Relaxed structures: BaCo6As4

In BaCo6As4, one As atom in 16 (4-fold site) was replaced by Ga or Sb. All runs used one cell of 44 atoms, in which the atoms and the lattice relaxed.

BaCo6As4 (I4/mmm), relaxed in r2SCAN (our DFT code):
{"group": "I4/mmm", "cell": {"a": 3.79, "c": 23.83}, "sites": [["As", "4e", 0, 0, 0.1945], ["As", "4e", 0, 0, 0.416], ["Ba", "2a", 0, 0, 0], ["Co", "4d", 0, 0.5, 0.25], ["Co", "8g", 0, 0.5, 0.1376]]}

BaCo6As4 (started in I4/mmm), relaxed in optPBE-vdW (VASP):
{"group": "C2/m", "cell": {"a": 5.441, "b": 5.441, "c": 12.306, "beta": 102.76}, "sites": [["As", "4i", 0.0822, 0.5, 0.1645], ["As", "4i", 0.194, 0, 0.3881], ["Ba", "2a", 0, 0, 0], ["Co", "4h", 0, 0.25, 0.5], ["Co", "8j", 0.1135, 0.25, 0.7269]]}

BaCo6As4 (started in I4/mmm), relaxed in HSE06 (our DFT code):
{"group": "C2/m", "cell": {"a": 5.336, "b": 5.336, "c": 12.032, "beta": 102.8}, "sites": [["As", "4i", 0.0842, 0.5, 0.1685], ["As", "4i", 0.1942, 0, 0.3884], ["Ba", "2a", 0, 0, 0], ["Co", "4h", 0, 0.25, 0.5], ["Co", "8j", 0.1128, 0.2499, 0.7256]]}

Ga substituting for As (4-fold site) in BaCo6As4 (I4/mmm), 1 in 16, relaxed in r2SCAN (our DFT code):
44
Lattice="0.0001 -7.5926 -0.0005 7.5926 -0.0001 0.0005 -1.8974 -1.8974 11.8912" pbc="T T T"
Ba 0.016 -7.576 0.023
Ba 3.781 -7.577 0.026
Ba 0.016 -3.812 0.026
Ba 3.781 -3.812 0.024
As 1.897 -5.696 2.019
As 5.696 -5.696 2.002
As 1.897 -1.896 2.002
As 5.696 -1.897 1.955
Co 1.897 -7.597 3.282
Co 5.697 -7.604 3.264
Co -0.004 -5.696 3.282
Co 3.801 -5.695 3.277
Co 1.898 -3.792 3.277
Co 5.695 -3.784 3.259
Co -0.012 -1.896 3.264
Co 3.808 -1.897 3.259
As -0.003 -7.595 4.631
As 3.8 -7.595 4.624
As -0.003 -3.793 4.624
As 3.8 -3.793 4.62
Co 3.796 -5.693 5.939
Co 1.9 -3.796 5.939
Co 5.693 -3.796 5.938
Co 3.796 -1.899 5.938
Co 1.899 -7.591 5.952
Co 5.694 -7.592 5.951
Co 0.001 -5.693 5.952
Co 0.001 -1.899 5.951
As 1.9 -5.692 7.276
As 5.693 -5.692 7.274
As 1.9 -1.9 7.274
As 5.693 -1.9 7.273
Co 1.891 -7.593 8.628
Co 5.703 -7.592 8.626
Co 0 -5.702 8.628
Co 3.797 -5.734 8.591
Co 1.859 -3.795 8.591
Co 5.735 -3.796 8.589
Co 0 -1.89 8.626
Co 3.797 -1.858 8.589
As 0 -7.593 9.901
As 3.797 -7.593 9.895
As 0 -3.796 9.895
Ga 3.798 -3.795 9.866

Ga substituting for As (4-fold site) in BaCo6As4 (I4/mmm), 1 in 16, relaxed in PBEsol (our DFT code) (doubtful: it relaxed to a cell whose proportions differ from the given one's by over 8%):
44
Lattice="0.0002 -7.5569 -0.0003 7.5569 -0.0002 0.0003 -1.8887 -1.8887 11.7299" pbc="T T T"
Ba 0.02 -7.537 0.024
Ba 3.76 -7.538 0.027
Ba 0.019 -3.797 0.027
Ba 3.759 -3.798 0.025
As 1.888 -5.669 1.948
As 5.67 -5.669 1.929
As 1.888 -1.887 1.929
As 5.67 -1.888 1.878
Co 1.888 -7.562 3.21
Co 5.67 -7.57 3.189
Co -0.004 -5.67 3.21
Co 3.784 -5.668 3.204
Co 1.889 -3.773 3.204
Co 5.669 -3.765 3.183
Co -0.013 -1.887 3.189
Co 3.792 -1.888 3.183
As 3.782 -7.56 4.547
As -0.003 -3.775 4.547
As 3.782 -3.775 4.541
As -0.003 -7.56 4.554
Co 1.891 -7.556 5.871
Co 5.667 -7.556 5.87
Co 0.001 -5.666 5.871
Co 3.778 -5.666 5.857
Co 1.891 -3.779 5.857
Co 5.667 -3.779 5.855
Co 0.001 -1.89 5.87
Co 3.778 -1.89 5.855
As 1.892 -5.665 7.19
As 5.665 -5.665 7.188
As 1.892 -1.892 7.188
As 5.665 -1.892 7.187
Co 1.883 -7.557 8.537
Co 5.674 -7.557 8.535
Co 0 -5.674 8.537
Co 3.779 -5.701 8.507
Co 1.856 -3.778 8.507
Co 5.701 -3.778 8.505
Co 0 -1.883 8.535
Co 3.779 -1.856 8.505
As -0.001 -7.558 9.806
As 3.779 -7.558 9.805
As -0.001 -3.778 9.805
Ga 3.779 -3.778 9.806

Ga substituting for As (4-fold site) in BaCo6As4 (I4/mmm), 1 in 16, relaxed in optPBE-vdW (VASP):
44
Lattice="0.0001 -7.709 -0.0003 7.709 -0.0001 0.0003 -1.9268 -1.9268 11.9689" pbc="T T T"
Ba 0.015 -7.694 0.022
Ba 3.84 -7.694 0.025
Ba 0.015 -3.869 0.025
Ba 3.84 -3.869 0.023
As 5.784 -1.926 1.923
As 1.926 -5.783 1.989
As 5.784 -5.783 1.972
As 1.926 -1.925 1.972
Co 1.925 -7.713 3.277
Co 5.785 -7.721 3.257
Co -0.004 -5.784 3.277
Co 3.86 -5.782 3.271
Co 1.927 -3.849 3.271
Co 5.783 -3.842 3.251
Co -0.012 -1.925 3.257
Co 3.867 -1.927 3.251
As -0.003 -7.712 4.65
As 3.858 -7.712 4.642
As -0.003 -3.851 4.642
As 3.858 -3.851 4.637
Co 1.929 -7.708 5.992
Co 5.781 -7.708 5.99
Co 0.001 -5.78 5.992
Co 3.854 -5.78 5.978
Co 1.929 -3.855 5.978
Co 5.781 -3.855 5.976
Co 0.001 -1.928 5.99
Co 3.854 -1.928 5.976
As 1.929 -5.78 7.335
As 5.78 -5.78 7.334
As 1.929 -1.929 7.334
As 5.78 -1.929 7.333
Co 1.92 -7.709 8.712
Co 5.789 -7.709 8.71
Co 0 -5.789 8.712
Co 3.855 -5.822 8.676
Co 1.887 -3.854 8.676
Co 5.822 -3.854 8.674
Co 0 -1.92 8.71
Co 3.855 -1.887 8.674
As -0.001 -7.71 10.008
As 3.855 -7.71 10.006
As -0.001 -3.854 10.006
Ga 3.855 -3.854 9.974

Ga substituting for As (4-fold site) in BaCo6As4 (I4/mmm), 1 in 16, relaxed in HSE06 (our DFT code):
44
Lattice="-0.0001 -7.5541 -0.0019 7.5541 0.0001 0.0019 -1.8856 -1.8856 11.7406" pbc="T T T"
Ba 0.018 -7.536 0.028
Ba 3.759 -7.536 0.032
Ba 0.018 -3.795 0.032
Ba 3.76 -3.794 0.027
As 5.667 -1.887 1.926
As 1.886 -5.668 2.005
As 5.668 -5.669 1.982
As 1.885 -1.886 1.982
Co 1.887 -7.558 3.238
Co 5.668 -7.565 3.219
Co -0.004 -5.667 3.238
Co 3.781 -5.665 3.23
Co 1.889 -3.773 3.23
Co 5.666 -3.767 3.211
Co -0.011 -1.886 3.219
Co 3.787 -1.888 3.211
As -0.003 -7.557 4.571
As 3.782 -7.557 4.562
As -0.003 -3.772 4.562
As 3.782 -3.772 4.551
Co 1.891 -7.552 5.879
Co 5.665 -7.551 5.878
Co 0.002 -5.663 5.879
Co 3.778 -5.661 5.862
Co 1.893 -3.776 5.862
Co 5.663 -3.776 5.862
Co 0.003 -1.889 5.878
Co 3.778 -1.891 5.862
As 1.89 -5.664 7.19
As 5.667 -5.664 7.19
As 1.89 -1.887 7.19
As 5.668 -1.886 7.188
Co 1.88 -7.552 8.528
Co 5.679 -7.552 8.527
Co 0.002 -5.674 8.528
Co 3.779 -5.72 8.475
Co 1.834 -3.775 8.475
Co 5.728 -3.775 8.474
Co 0.002 -1.875 8.527
Co 3.779 -1.826 8.474
Ga 3.783 -3.771 9.713
As 0.002 -7.552 9.778
As 3.78 -7.551 9.766
As 0.003 -3.774 9.766

Sb substituting for As (4-fold site) in BaCo6As4 (I4/mmm), 1 in 16, relaxed in r2SCAN (our DFT code):
44
Lattice="0.0001 -7.5999 -0.0002 7.5999 -0.0001 0.0002 -1.8997 -1.8997 12.0055" pbc="T T T"
Ba 0.042 -7.559 0.067
Ba 3.759 -7.559 0.068
Ba 0.041 -3.841 0.068
Ba 3.759 -3.841 0.068
As 5.7 -5.701 2.038
As 1.899 -1.9 2.038
As 5.7 -1.9 2.037
As 1.899 -5.701 2.064
Co 1.899 -7.606 3.323
Co 5.701 -7.601 3.316
Co -0.006 -5.701 3.323
Co 3.806 -5.7 3.32
Co 1.9 -3.794 3.32
Co 5.7 -3.799 3.314
Co -0.001 -1.899 3.316
Co 3.801 -1.9 3.314
As -0.001 -7.601 4.674
As 3.801 -7.601 4.672
As -0.001 -3.799 4.672
As 3.801 -3.799 4.672
Co 1.9 -7.6 5.993
Co 5.7 -7.6 5.993
Co 0 -5.7 5.993
Co 3.8 -5.701 5.988
Co 1.899 -3.8 5.988
Co 5.701 -3.8 5.988
Co 0 -1.9 5.993
Co 3.8 -1.899 5.988
As 1.893 -5.707 7.312
As 5.708 -5.707 7.313
As 1.893 -1.892 7.313
As 5.708 -1.892 7.313
Co 3.8 -5.761 8.626
Co 1.839 -3.8 8.626
Co 5.762 -3.8 8.626
Co 3.8 -1.838 8.626
Co 1.899 -7.599 8.687
Co 5.702 -7.6 8.687
Co 0.001 -5.701 8.687
Co 0 -1.898 8.687
As 0.001 -7.599 9.966
As 3.801 -7.6 9.98
As 0.001 -3.799 9.98
Sb 3.8 -3.8 10.074

Sb substituting for As (4-fold site) in BaCo6As4 (I4/mmm), 1 in 16, relaxed in PBEsol (our DFT code) (doubtful: it relaxed to a cell whose proportions differ from the given one's by over 8%):
44
Lattice="0 -7.5623 -0.0005 7.5623 0 0.0005 -1.8898 -1.8898 11.8488" pbc="T T T"
Ba 0.046 -7.517 0.065
Ba 3.736 -7.517 0.066
Ba 0.046 -3.827 0.066
Ba 3.736 -3.827 0.066
As 1.89 -5.672 1.999
As 5.672 -5.672 1.968
As 1.89 -1.891 1.968
As 5.672 -1.891 1.96
Co 5.673 -7.565 3.244
Co 5.672 -3.778 3.243
Co -0.003 -1.89 3.244
Co 3.784 -1.891 3.243
Co 1.89 -7.569 3.253
Co -0.007 -5.672 3.253
Co 3.788 -5.671 3.252
Co 1.891 -3.774 3.252
As -0.002 -7.564 4.599
As 3.783 -7.564 4.597
As -0.002 -3.779 4.597
As 3.783 -3.779 4.598
Co 1.891 -7.562 5.914
Co 5.672 -7.562 5.914
Co 0 -5.671 5.914
Co 3.782 -5.673 5.91
Co 1.89 -3.781 5.91
Co 5.673 -3.78 5.91
Co 0.001 -1.891 5.914
Co 3.782 -1.889 5.91
As 1.884 -5.679 7.23
As 5.68 -5.679 7.231
As 1.884 -1.883 7.231
As 5.68 -1.882 7.231
Co 3.781 -5.729 8.542
Co 1.833 -3.781 8.542
Co 5.731 -3.781 8.542
Co 3.782 -1.831 8.542
Co 1.89 -7.561 8.6
Co 5.675 -7.562 8.601
Co 0.001 -5.673 8.6
Co 0.001 -1.888 8.601
As 0.001 -7.561 9.877
As 3.782 -7.561 9.894
As 0.001 -3.78 9.894
Sb 3.782 -3.78 9.993

Sb substituting for As (4-fold site) in BaCo6As4 (I4/mmm), 1 in 16, relaxed in optPBE-vdW (VASP):
44
Lattice="0.0001 -7.7142 -0.0004 7.7142 -0.0001 0.0004 -1.9279 -1.9279 12.0925" pbc="T T T"
Ba 0.04 -7.674 0.067
Ba 3.818 -7.674 0.068
Ba 0.04 -3.896 0.068
Ba 3.818 -3.897 0.069
As 1.928 -5.786 2.039
As 5.786 -5.786 2.01
As 1.928 -1.928 2.01
As 5.786 -1.928 2.007
Co 1.928 -7.721 3.321
Co 5.787 -7.716 3.314
Co -0.006 -5.786 3.321
Co 3.864 -5.785 3.32
Co 1.929 -3.851 3.32
Co 5.786 -3.856 3.312
Co -0.002 -1.928 3.314
Co 3.859 -1.929 3.312
As -0.001 -7.716 4.696
As 3.859 -7.716 4.694
As -0.001 -3.855 4.694
As 3.859 -3.855 4.695
Co 1.929 -7.714 6.035
Co 5.786 -7.714 6.036
Co 0 -5.785 6.035
Co 3.858 -5.787 6.032
Co 1.928 -3.857 6.032
Co 5.787 -3.857 6.032
Co 0 -1.929 6.036
Co 3.858 -1.927 6.032
As 1.92 -5.794 7.377
As 5.795 -5.794 7.378
As 1.92 -1.92 7.378
As 5.795 -1.92 7.378
Co 3.857 -5.852 8.712
Co 1.863 -3.857 8.712
Co 5.853 -3.857 8.713
Co 3.857 -1.861 8.713
Co 1.927 -7.714 8.778
Co 5.789 -7.714 8.778
Co 0.001 -5.787 8.778
Co 0 -1.926 8.778
As 0.001 -7.713 10.082
As 3.858 -7.713 10.099
As 0.001 -3.856 10.099
Sb 3.858 -3.857 10.174

Sb substituting for As (4-fold site) in BaCo6As4 (I4/mmm), 1 in 16, relaxed in HSE06 (our DFT code):
44
Lattice="0.0002 -7.5672 0.0008 7.5672 -0.0002 -0.0008 -1.893 -1.893 11.8185" pbc="T T T"
Ba 0.046 -7.521 0.064
Ba 3.738 -7.522 0.064
Ba 0.046 -3.829 0.064
Ba 3.738 -3.829 0.065
As 1.892 -5.676 2.038
As 5.676 -5.676 2.011
As 1.892 -1.891 2.011
As 5.676 -1.892 2.014
Co 1.891 -7.573 3.261
Co 5.676 -7.569 3.255
Co -0.005 -5.677 3.261
Co 3.789 -5.676 3.258
Co 1.891 -3.778 3.258
Co 5.675 -3.783 3.252
Co -0.001 -1.892 3.255
Co 3.785 -1.893 3.252
As -0.001 -7.568 4.596
As 3.784 -7.568 4.592
As -0.001 -3.784 4.592
As 3.783 -3.784 4.591
Co 1.891 -7.568 5.903
Co 5.675 -7.568 5.9
Co 0 -5.676 5.903
Co 3.783 -5.678 5.895
Co 1.889 -3.784 5.895
Co 5.677 -3.784 5.892
Co -0.001 -1.892 5.9
Co 3.783 -1.89 5.892
As 1.886 -5.681 7.21
As 5.68 -5.681 7.209
As 1.886 -1.887 7.209
As 5.68 -1.888 7.208
Co 3.783 -5.726 8.506
Co 1.841 -3.784 8.506
Co 5.723 -3.784 8.504
Co 3.783 -1.844 8.504
Co 1.89 -7.568 8.558
Co 5.675 -7.568 8.556
Co 0 -5.677 8.558
Co -0.001 -1.892 8.556
As -0.001 -7.569 9.796
As 3.783 -7.569 9.81
As -0.002 -3.785 9.81
Sb 3.782 -3.785 9.939
